Relaxed structures: Al3Ga2Sb2As3

Biaxial strain was applied to Al3Ga2Sb2As3 in the (001) plane. Positive strain is tensile. Indices refer to the conventional cell of the ordered crystal (Cm). The atoms and the rest of the lattice relaxed, so that the only stress is the imposed one.

Al3Ga2Sb2As3 (Cm), relaxed in HSE06:
{"group": "Cm", "cell": {"a": 13.77, "b": 4.154, "c": 10.154, "beta": 119.61}, "sites": [["Al", "2a", 0.2906, 0.5, 0.2006], ["Al", "2a", 0.3903, 0, 0.5952], ["Al", "2a", 0.4999, 0.5, 0.9823], ["As", "2a", 0.2001, 0, 0.0554], ["As", "2a", 0.3, 0.5, 0.4504], ["As", "2a", 0.4013, 0, 0.8456], ["Ga", "2a", 0.1065, 0.5, 0.4018], ["Ga", "2a", 0.2121, 0, 0.8194], ["Sb", "2a", 0.1025, 0.5, 0.6581], ["Sb", "2a", 0.4967, 0.5, 0.2413]]}

Al3Ga2Sb2As3 (Cm), relaxed in HISS:
{"group": "Cm", "cell": {"a": 13.7, "b": 4.129, "c": 10.103, "beta": 119.56}, "sites": [["Al", "2a", 0.0001, 0, 0.0175], ["Al", "2a", 0.1098, 0.5, 0.4048], ["Al", "2a", 0.2094, 0, 0.7996], ["As", "2a", 0.0991, 0.5, 0.1545], ["As", "2a", 0.2004, 0, 0.5499], ["As", "2a", 0.3, 0.5, 0.9454], ["Ga", "2a", 0.2879, 0.5, 0.1808], ["Ga", "2a", 0.3933, 0, 0.5978], ["Sb", "2a", 0.0028, 0, 0.7578], ["Sb", "2a", 0.3973, 0, 0.3418]]}

Al3Ga2Sb2As3 (Cm), -1% biaxial strain in the (001) plane, relaxed in HSE06:
{"group": "Cm", "cell": {"a": 13.633, "b": 4.112, "c": 10.163, "beta": 118.95}, "sites": [["Al", "2a", 0.0003, 0, 0.0176], ["Al", "2a", 0.11, 0.5, 0.4048], ["Al", "2a", 0.2096, 0, 0.7993], ["As", "2a", 0.0986, 0.5, 0.155], ["As", "2a", 0.1997, 0, 0.55], ["As", "2a", 0.2998, 0.5, 0.9448], ["Ga", "2a", 0.288, 0.5, 0.1801], ["Ga", "2a", 0.3936, 0, 0.5977], ["Sb", "2a", 0.003, 0, 0.7589], ["Sb", "2a", 0.3974, 0, 0.3419]]}

Al3Ga2Sb2As3 (Cm), -1% biaxial strain in the (001) plane, relaxed in PBEsol:
{"group": "Cm", "cell": {"a": 13.592, "b": 4.103, "c": 10.135, "beta": 118.92}, "sites": [["Al", "2a", 0.0003, 0, 0.018], ["Al", "2a", 0.1104, 0.5, 0.405], ["Al", "2a", 0.2097, 0, 0.7994], ["As", "2a", 0.0988, 0.5, 0.155], ["As", "2a", 0.1999, 0, 0.5502], ["As", "2a", 0.2996, 0.5, 0.9451], ["Ga", "2a", 0.2878, 0.5, 0.1799], ["Ga", "2a", 0.3935, 0, 0.5972], ["Sb", "2a", 0.0027, 0, 0.7585], ["Sb", "2a", 0.3973, 0, 0.3415]]}

Al3Ga2Sb2As3 (Cm), -1% biaxial strain in the (001) plane, relaxed in r2SCAN:
{"group": "Cm", "cell": {"a": 13.624, "b": 4.108, "c": 10.155, "beta": 118.94}, "sites": [["Al", "2a", 0.0003, 0, 0.0178], ["Al", "2a", 0.1103, 0.5, 0.4049], ["Al", "2a", 0.2097, 0, 0.7994], ["As", "2a", 0.0987, 0.5, 0.155], ["As", "2a", 0.1999, 0, 0.5502], ["As", "2a", 0.2999, 0.5, 0.9451], ["Ga", "2a", 0.2878, 0.5, 0.18], ["Ga", "2a", 0.3934, 0, 0.5973], ["Sb", "2a", 0.0028, 0, 0.7585], ["Sb", "2a", 0.3973, 0, 0.3417]]}

Al3Ga2Sb2As3 (Cm), -1% biaxial strain in the (001) plane, relaxed in HISS:
{"group": "Cm", "cell": {"a": 13.563, "b": 4.087, "c": 10.112, "beta": 118.9}, "sites": [["Al", "2a", 0.0003, 0, 0.0174], ["Al", "2a", 0.1101, 0.5, 0.4048], ["Al", "2a", 0.2095, 0, 0.7995], ["As", "2a", 0.099, 0.5, 0.155], ["As", "2a", 0.2001, 0, 0.5503], ["As", "2a", 0.2999, 0.5, 0.9456], ["Ga", "2a", 0.288, 0.5, 0.1804], ["Ga", "2a", 0.3934, 0, 0.5972], ["Sb", "2a", 0.0025, 0, 0.758], ["Sb", "2a", 0.3972, 0, 0.3418]]}

Al3Ga2Sb2As3 (Cm), -0.5% biaxial strain in the (001) plane, relaxed in HSE06:
{"group": "Cm", "cell": {"a": 13.702, "b": 4.133, "c": 10.158, "beta": 119.28}, "sites": [["Al", "2a", 0.0002, 0, 0.0177], ["Al", "2a", 0.1099, 0.5, 0.4048], ["Al", "2a", 0.2095, 0, 0.7993], ["As", "2a", 0.0987, 0.5, 0.1547], ["As", "2a", 0.1999, 0, 0.5498], ["As", "2a", 0.2999, 0.5, 0.9447], ["Ga", "2a", 0.2879, 0.5, 0.1803], ["Ga", "2a", 0.3935, 0, 0.598], ["Sb", "2a", 0.0032, 0, 0.7588], ["Sb", "2a", 0.3975, 0, 0.3419]]}

Al3Ga2Sb2As3 (Cm), -0.5% biaxial strain in the (001) plane, relaxed in PBEsol:
{"group": "Cm", "cell": {"a": 13.661, "b": 4.124, "c": 10.128, "beta": 119.27}, "sites": [["Al", "2a", 0.0001, 0, 0.0181], ["Al", "2a", 0.1102, 0.5, 0.405], ["Al", "2a", 0.2096, 0, 0.7995], ["As", "2a", 0.0989, 0.5, 0.1547], ["As", "2a", 0.2001, 0, 0.5499], ["As", "2a", 0.2997, 0.5, 0.945], ["Ga", "2a", 0.2878, 0.5, 0.1802], ["Ga", "2a", 0.3934, 0, 0.5975], ["Sb", "2a", 0.0029, 0, 0.7585], ["Sb", "2a", 0.3973, 0, 0.3415]]}

Al3Ga2Sb2As3 (Cm), -0.5% biaxial strain in the (001) plane, relaxed in r2SCAN:
{"group": "Cm", "cell": {"a": 13.693, "b": 4.129, "c": 10.15, "beta": 119.28}, "sites": [["Al", "2a", 0.2903, 0.5, 0.2005], ["Al", "2a", 0.3898, 0, 0.5951], ["Al", "2a", 0.4998, 0.5, 0.9821], ["As", "2a", 0.2001, 0, 0.055], ["As", "2a", 0.3, 0.5, 0.45], ["As", "2a", 0.4013, 0, 0.8453], ["Ga", "2a", 0.1067, 0.5, 0.4024], ["Ga", "2a", 0.2123, 0, 0.8198], ["Sb", "2a", 0.1027, 0.5, 0.6583], ["Sb", "2a", 0.497, 0.5, 0.2415]]}

Al3Ga2Sb2As3 (Cm), -0.5% biaxial strain in the (001) plane, relaxed in HISS:
{"group": "Cm", "cell": {"a": 13.632, "b": 4.108, "c": 10.108, "beta": 119.23}, "sites": [["Al", "2a", 0.0002, 0, 0.0174], ["Al", "2a", 0.1099, 0.5, 0.4048], ["Al", "2a", 0.2094, 0, 0.7996], ["As", "2a", 0.099, 0.5, 0.1547], ["As", "2a", 0.2003, 0, 0.5501], ["As", "2a", 0.2999, 0.5, 0.9455], ["Ga", "2a", 0.288, 0.5, 0.1806], ["Ga", "2a", 0.3934, 0, 0.5975], ["Sb", "2a", 0.0026, 0, 0.7579], ["Sb", "2a", 0.3972, 0, 0.3418]]}

Al3Ga2Sb2As3 (Cm), +0.5% biaxial strain in the (001) plane, relaxed in HSE06:
{"group": "Cm", "cell": {"a": 13.839, "b": 4.175, "c": 10.15, "beta": 119.94}, "sites": [["Al", "2a", 0.1096, 0.5, 0.4048], ["Al", "2a", 0.2093, 0, 0.7995], ["Al", "2a", 0.5, 0.5, 0.0177], ["As", "2a", 0.0988, 0.5, 0.1542], ["As", "2a", 0.2001, 0, 0.5494], ["As", "2a", 0.2999, 0.5, 0.9445], ["Ga", "2a", 0.2879, 0.5, 0.1808], ["Ga", "2a", 0.3934, 0, 0.5985], ["Sb", "2a", 0.0035, 0, 0.7587], ["Sb", "2a", 0.3975, 0, 0.3419]]}

Al3Ga2Sb2As3 (Cm), +0.5% biaxial strain in the (001) plane, relaxed in PBEsol:
{"group": "Cm", "cell": {"a": 13.798, "b": 4.165, "c": 10.118, "beta": 119.97}, "sites": [["Al", "2a", 0.11, 0.5, 0.405], ["Al", "2a", 0.2095, 0, 0.7996], ["Al", "2a", 0.4999, 0.5, 0.0182], ["As", "2a", 0.099, 0.5, 0.1541], ["As", "2a", 0.2003, 0, 0.5495], ["As", "2a", 0.2997, 0.5, 0.9448], ["Ga", "2a", 0.2877, 0.5, 0.1806], ["Ga", "2a", 0.3933, 0, 0.5982], ["Sb", "2a", 0.0032, 0, 0.7584], ["Sb", "2a", 0.3974, 0, 0.3416]]}

Al3Ga2Sb2As3 (Cm), +0.5% biaxial strain in the (001) plane, relaxed in r2SCAN:
{"group": "Cm", "cell": {"a": 13.831, "b": 4.17, "c": 10.143, "beta": 119.95}, "sites": [["Al", "2a", 0.0001, 0, 0.9821], ["Al", "2a", 0.2905, 0.5, 0.2004], ["Al", "2a", 0.39, 0, 0.5951], ["As", "2a", 0.2001, 0, 0.0552], ["As", "2a", 0.2997, 0.5, 0.4504], ["As", "2a", 0.4012, 0, 0.8458], ["Ga", "2a", 0.1068, 0.5, 0.4018], ["Ga", "2a", 0.2123, 0, 0.8193], ["Sb", "2a", 0.1026, 0.5, 0.6583], ["Sb", "2a", 0.4967, 0.5, 0.2416]]}

Al3Ga2Sb2As3 (Cm), +0.5% biaxial strain in the (001) plane, relaxed in HISS:
{"group": "Cm", "cell": {"a": 13.768, "b": 4.149, "c": 10.1, "beta": 119.89}, "sites": [["Al", "2a", 0, 0, 0.9825], ["Al", "2a", 0.2907, 0.5, 0.2003], ["Al", "2a", 0.3903, 0, 0.5952], ["As", "2a", 0.2, 0, 0.0547], ["As", "2a", 0.2995, 0.5, 0.4503], ["As", "2a", 0.4009, 0, 0.8458], ["Ga", "2a", 0.1068, 0.5, 0.4019], ["Ga", "2a", 0.2121, 0, 0.819], ["Sb", "2a", 0.1027, 0.5, 0.6582], ["Sb", "2a", 0.4971, 0.5, 0.2422]]}

Al3Ga2Sb2As3 (Cm), +1% biaxial strain in the (001) plane, relaxed in HSE06:
{"group": "Cm", "cell": {"a": 13.908, "b": 4.195, "c": 10.147, "beta": 120.28}, "sites": [["Al", "2a", 0.1095, 0.5, 0.4048], ["Al", "2a", 0.2093, 0, 0.7996], ["Al", "2a", 0.4999, 0.5, 0.0178], ["As", "2a", 0.0988, 0.5, 0.1539], ["As", "2a", 0.2002, 0, 0.5492], ["As", "2a", 0.2999, 0.5, 0.9444], ["Ga", "2a", 0.2878, 0.5, 0.181], ["Ga", "2a", 0.3934, 0, 0.5988], ["Sb", "2a", 0.0036, 0, 0.7586], ["Sb", "2a", 0.3976, 0, 0.3419]]}

Al3Ga2Sb2As3 (Cm), +1% biaxial strain in the (001) plane, relaxed in PBEsol:
{"group": "Cm", "cell": {"a": 13.867, "b": 4.186, "c": 10.114, "beta": 120.32}, "sites": [["Al", "2a", 0.1099, 0.5, 0.405], ["Al", "2a", 0.2094, 0, 0.7997], ["Al", "2a", 0.4998, 0.5, 0.0183], ["As", "2a", 0.099, 0.5, 0.1538], ["As", "2a", 0.2004, 0, 0.5493], ["As", "2a", 0.2997, 0.5, 0.9447], ["Ga", "2a", 0.2876, 0.5, 0.1809], ["Ga", "2a", 0.3933, 0, 0.5985], ["Sb", "2a", 0.0034, 0, 0.7584], ["Sb", "2a", 0.3974, 0, 0.3416]]}

Al3Ga2Sb2As3 (Cm), +1% biaxial strain in the (001) plane, relaxed in r2SCAN:
{"group": "Cm", "cell": {"a": 13.9, "b": 4.191, "c": 10.141, "beta": 120.29}, "sites": [["Al", "2a", 0.1099, 0.5, 0.4049], ["Al", "2a", 0.2094, 0, 0.7997], ["Al", "2a", 0.4998, 0.5, 0.018], ["As", "2a", 0.0988, 0.5, 0.1539], ["As", "2a", 0.2004, 0, 0.5494], ["As", "2a", 0.2999, 0.5, 0.9447], ["Ga", "2a", 0.2876, 0.5, 0.1809], ["Ga", "2a", 0.3931, 0, 0.5985], ["Sb", "2a", 0.0034, 0, 0.7584], ["Sb", "2a", 0.3974, 0, 0.3417]]}

Al3Ga2Sb2As3 (Cm), +1% biaxial strain in the (001) plane, relaxed in HISS:
{"group": "Cm", "cell": {"a": 13.837, "b": 4.17, "c": 10.097, "beta": 120.22}, "sites": [["Al", "2a", 0.1096, 0.5, 0.4048], ["Al", "2a", 0.2092, 0, 0.7998], ["Al", "2a", 0.4999, 0.5, 0.0176], ["As", "2a", 0.0992, 0.5, 0.154], ["As", "2a", 0.2006, 0, 0.5495], ["As", "2a", 0.3, 0.5, 0.9452], ["Ga", "2a", 0.2879, 0.5, 0.1813], ["Ga", "2a", 0.3932, 0, 0.5983], ["Sb", "2a", 0.0031, 0, 0.7577], ["Sb", "2a", 0.3973, 0, 0.3418]]}

Al3Ga2Sb2As3 (Cm), +1% biaxial strain in the (001) plane, other dimensions held, relaxed in HSE06:
{"group": "Cm", "cell": {"a": 13.908, "b": 4.195, "c": 10.178, "beta": 119.86}, "sites": [["Al", "2a", 0.1095, 0.5, 0.4048], ["Al", "2a", 0.2093, 0, 0.7996], ["Al", "2a", 0.4999, 0.5, 0.0176], ["As", "2a", 0.0988, 0.5, 0.154], ["As", "2a", 0.2002, 0, 0.5494], ["As", "2a", 0.3, 0.5, 0.9446], ["Ga", "2a", 0.288, 0.5, 0.1812], ["Ga", "2a", 0.3934, 0, 0.5987], ["Sb", "2a", 0.0034, 0, 0.7583], ["Sb", "2a", 0.3975, 0, 0.3418]]}

Al3Ga2Sb2As3 (Cm), +1% biaxial strain in the (001) plane, other dimensions held, relaxed in PBEsol:
{"group": "Cm", "cell": {"a": 13.867, "b": 4.186, "c": 10.148, "beta": 119.86}, "sites": [["Al", "2a", 0.1099, 0.5, 0.405], ["Al", "2a", 0.2094, 0, 0.7998], ["Al", "2a", 0.4999, 0.5, 0.0181], ["As", "2a", 0.099, 0.5, 0.1539], ["As", "2a", 0.2004, 0, 0.5495], ["As", "2a", 0.2998, 0.5, 0.9449], ["Ga", "2a", 0.2878, 0.5, 0.181], ["Ga", "2a", 0.3933, 0, 0.5983], ["Sb", "2a", 0.0031, 0, 0.7581], ["Sb", "2a", 0.3974, 0, 0.3415]]}

Al3Ga2Sb2As3 (Cm), +1% biaxial strain in the (001) plane, other dimensions held, relaxed in r2SCAN:
{"group": "Cm", "cell": {"a": 13.9, "b": 4.191, "c": 10.171, "beta": 119.86}, "sites": [["Al", "2a", 0.1099, 0.5, 0.4049], ["Al", "2a", 0.2095, 0, 0.7997], ["Al", "2a", 0.4999, 0.5, 0.0178], ["As", "2a", 0.0988, 0.5, 0.1541], ["As", "2a", 0.2004, 0, 0.5496], ["As", "2a", 0.3, 0.5, 0.9448], ["Ga", "2a", 0.2878, 0.5, 0.181], ["Ga", "2a", 0.3932, 0, 0.5983], ["Sb", "2a", 0.0032, 0, 0.7581], ["Sb", "2a", 0.3974, 0, 0.3417]]}

Al3Ga2Sb2As3 (Cm), +1% biaxial strain in the (001) plane, other dimensions held, relaxed in HISS:
{"group": "Cm", "cell": {"a": 13.837, "b": 4.17, "c": 10.128, "beta": 119.8}, "sites": [["Al", "2a", 0, 0, 0.9826], ["Al", "2a", 0.2908, 0.5, 0.2002], ["Al", "2a", 0.3904, 0, 0.5952], ["As", "2a", 0.1999, 0, 0.0547], ["As", "2a", 0.2994, 0.5, 0.4503], ["As", "2a", 0.4009, 0, 0.8459], ["Ga", "2a", 0.1068, 0.5, 0.4018], ["Ga", "2a", 0.2119, 0, 0.8186], ["Sb", "2a", 0.1027, 0.5, 0.6582], ["Sb", "2a", 0.4972, 0.5, 0.2425]]}
